Relaxed structures: MoVS2Se2

One point defect at a time was put into MoVS2Se2: Se vacancy (site 1 of 4); Se vacancy (site 3 of 4); S-on-Mo antisite (next to 4 S and 2 Se). The perfect cell has 24 atoms. Its lattice was held, and the atoms relaxed.

MoVS2Se2 (Pm), spin-polarized, relaxed in r2SCAN+D3(BJ):
{"group": "Pm", "cell": {"a": 5.607, "b": 3.239, "c": 12.601, "beta": 90.45}, "sites": [["Mo", "1a", 0.1748, 0, 0.747], ["Mo", "1b", 0.6687, 0.5, 0.7474], ["S", "1a", 0.1602, 0, 0.134], ["S", "1a", 0.8363, 0, 0.6275], ["S", "1b", 0.3361, 0.5, 0.6248], ["S", "1b", 0.34, 0.5, 0.8686], ["Se", "1a", 0.1638, 0, 0.3783], ["Se", "1a", 0.8415, 0, 0.8813], ["Se", "1b", 0.6585, 0.5, 0.1213], ["Se", "1b", 0.6637, 0.5, 0.3744], ["V", "1a", 0.8326, 0, 0.2476], ["V", "1b", 0.3237, 0.5, 0.2479]]}

MoVS2Se2 (Pm), spin-polarized, relaxed in rVV10:
{"group": "Pm", "cell": {"a": 5.69, "b": 3.287, "c": 12.676, "beta": 90.63}, "sites": [["Mo", "1a", 0.176, 0, 0.747], ["Mo", "1b", 0.6695, 0.5, 0.7474], ["S", "1a", 0.1584, 0, 0.1335], ["S", "1a", 0.8366, 0, 0.6267], ["S", "1b", 0.3363, 0.5, 0.6238], ["S", "1b", 0.3419, 0.5, 0.8697], ["Se", "1a", 0.1637, 0, 0.3796], ["Se", "1a", 0.8437, 0, 0.8832], ["Se", "1b", 0.6565, 0.5, 0.1195], ["Se", "1b", 0.6634, 0.5, 0.3754], ["V", "1a", 0.8314, 0, 0.2471], ["V", "1b", 0.3227, 0.5, 0.2471]]}

A neutral Se vacancy (site 1 of 4) in MoVS2Se2 (Pm), 24-atom cell, spin-polarized, relaxed in r2SCAN+D3(BJ):
23
Lattice="-5.6065 -3.2386 -0.0214 5.6065 -3.2386 0.0214 0.051 3.2386 12.601" pbc="T T T"
Se 1.936 -1.619 1.435
S -0.926 -3.252 1.569
S 4.68 -3.225 1.59
Se 1.888 -4.858 2.054
V -1.572 -1.619 3.049
V 0.784 -3.012 3.055
V 3.815 -1.619 3.103
V 0.784 -0.226 3.055
Se 1.907 -1.619 4.714
Se -0.92 -3.25 4.764
Se -0.92 0.011 4.764
S 0.967 -3.243 7.912
S -1.837 -1.619 7.872
S 3.775 -1.619 7.891
S 0.967 0.004 7.912
Mo -0.923 -3.239 9.415
Mo -3.693 -1.619 9.412
Mo 1.914 -1.619 9.421
Mo -0.923 0 9.415
S -1.843 -1.619 10.943
S -1.849 1.619 10.944
Se -4.651 0.008 11.092
Se 0.955 -0.008 11.113

A neutral Se vacancy (site 1 of 4) in MoVS2Se2 (Pm), 24-atom cell, spin-polarized, relaxed in rVV10:
23
Lattice="-5.69 -3.2875 -0.0303 5.69 -3.2875 0.0303 0.0715 3.2875 12.6756" pbc="T T T"
Se 1.967 -1.644 1.417
S -0.922 -3.298 1.569
S 4.768 -3.277 1.6
Se -3.758 -1.644 2.059
V 0.817 -3.052 3.08
V -1.577 -1.644 3.063
V 3.864 -1.644 3.126
V 0.817 -0.236 3.08
Se -0.932 -3.297 4.805
Se 1.94 -1.644 4.777
Se -0.932 0.01 4.805
S 0.993 -3.292 7.944
S -1.852 -1.644 7.896
S 3.844 -1.644 7.925
S 0.993 0.004 7.944
Mo -0.928 -3.288 9.464
Mo -3.737 -1.644 9.456
Mo 1.953 -1.644 9.472
Mo -0.928 0 9.464
S -1.863 -1.644 11.012
S -1.87 1.644 11.013
Se -4.714 0.008 11.168
Se 0.976 -0.008 11.198

A neutral Se vacancy (site 3 of 4) in MoVS2Se2 (Pm), 24-atom cell, spin-polarized, relaxed in r2SCAN+D3(BJ):
23
Lattice="-5.6065 -3.2386 -0.0214 5.6065 -3.2386 0.0214 0.051 3.2386 12.601" pbc="T T T"
Se 1.943 -1.619 1.518
S -0.911 -3.262 1.653
S 4.695 -3.215 1.675
V -1.549 -1.619 3.141
V 0.798 -3 3.161
V 3.807 -1.619 3.173
V 0.798 -0.239 3.161
Se -3.714 -1.619 4.105
Se -0.918 -3.245 4.846
Se 1.917 -1.619 4.818
Se -0.918 0.006 4.846
S 0.958 -3.244 7.934
S -1.85 -1.619 7.893
S 3.764 -1.619 7.914
S 0.958 0.006 7.934
Mo -0.933 -3.238 9.435
Mo -3.703 -1.619 9.435
Mo 1.903 -1.619 9.443
Mo -0.933 0 9.435
S -1.853 -1.619 10.965
S -1.858 1.619 10.964
Se -4.663 0.006 11.114
Se 0.944 -0.006 11.135

A neutral Se vacancy (site 3 of 4) in MoVS2Se2 (Pm), 24-atom cell, spin-polarized, relaxed in rVV10:
23
Lattice="-5.69 -3.2875 -0.0303 5.69 -3.2875 0.0303 0.0715 3.2875 12.6756" pbc="T T T"
Se 1.989 -1.644 1.496
S -0.91 -3.314 1.653
S 4.78 -3.261 1.683
V -1.557 -1.644 3.14
V 0.825 -3.036 3.163
V 3.871 -1.644 3.199
V 0.825 -0.251 3.163
Se -3.758 -1.644 4.077
Se -0.92 -3.287 4.889
Se 1.942 -1.644 4.874
Se -0.92 -0.001 4.889
S -1.866 -1.644 7.929
S 0.983 -3.293 7.978
S 3.831 -1.644 7.959
S 0.983 0.006 7.978
Mo -0.94 -3.287 9.495
Mo -3.749 -1.644 9.49
Mo 1.941 -1.644 9.507
Mo -0.94 0 9.495
S -1.874 -1.644 11.045
S -1.879 1.644 11.045
Se -4.727 0.006 11.202
Se 0.963 -0.006 11.233

A neutral S-on-Mo antisite (next to 4 S and 2 Se) in MoVS2Se2 (Pm), 24-atom cell, spin-polarized, relaxed in r2SCAN+D3(BJ):
24
Lattice="-5.6065 -3.2386 -0.0214 5.6065 -3.2386 0.0214 0.051 3.2386 12.601" pbc="T T T"
Se 1.917 -4.878 1.542
Se 1.913 -1.64 1.543
S -0.904 -3.253 1.704
S 4.707 -3.253 1.716
V 0.946 -3.256 3.132
V -1.812 -1.633 3.129
V 0.947 -0.016 3.129
V 3.792 -1.635 3.15
Se -3.712 -1.636 4.711
Se 1.894 -1.633 4.735
Se -0.907 -3.253 4.774
Se -0.903 -0.015 4.774
S 0.857 -3.193 7.828
S -1.807 -1.668 7.799
S 3.728 -1.652 7.882
S 0.939 0.01 8.033
S -3.373 -0.958 9.282
Mo -0.978 -3.267 9.369
Mo 1.821 -1.635 9.431
Mo -0.933 -0.074 9.414
S -1.896 -1.714 10.889
S -1.885 1.593 10.916
Se -4.769 -0.039 11.064
Se 0.82 -0.164 11.213

A neutral S-on-Mo antisite (next to 4 S and 2 Se) in MoVS2Se2 (Pm), 24-atom cell, spin-polarized, relaxed in rVV10:
24
Lattice="-5.69 -3.2875 -0.0303 5.69 -3.2875 0.0303 0.0715 3.2875 12.6756" pbc="T T T"
Se 1.959 -4.947 1.529
Se 1.956 -1.663 1.53
S -0.9 -3.301 1.702
S 4.792 -3.301 1.721
V 0.972 -3.303 3.144
V -1.824 -1.656 3.129
V 0.972 -0.014 3.138
V 3.864 -1.658 3.16
Se -3.755 -1.659 4.741
Se -0.911 -3.3 4.813
Se 1.935 -1.655 4.774
Se -0.907 -0.013 4.812
S -1.809 -1.705 7.825
S 0.868 -3.24 7.866
S 3.789 -1.681 7.924
S 0.957 0 8.068
S -3.413 -0.965 9.343
Mo -0.992 -3.326 9.429
Mo 1.849 -1.66 9.493
Mo -0.94 -0.08 9.47
S -1.901 -1.745 10.982
S -1.913 1.61 10.995
Se -4.845 -0.034 11.167
Se 0.843 -0.153 11.301
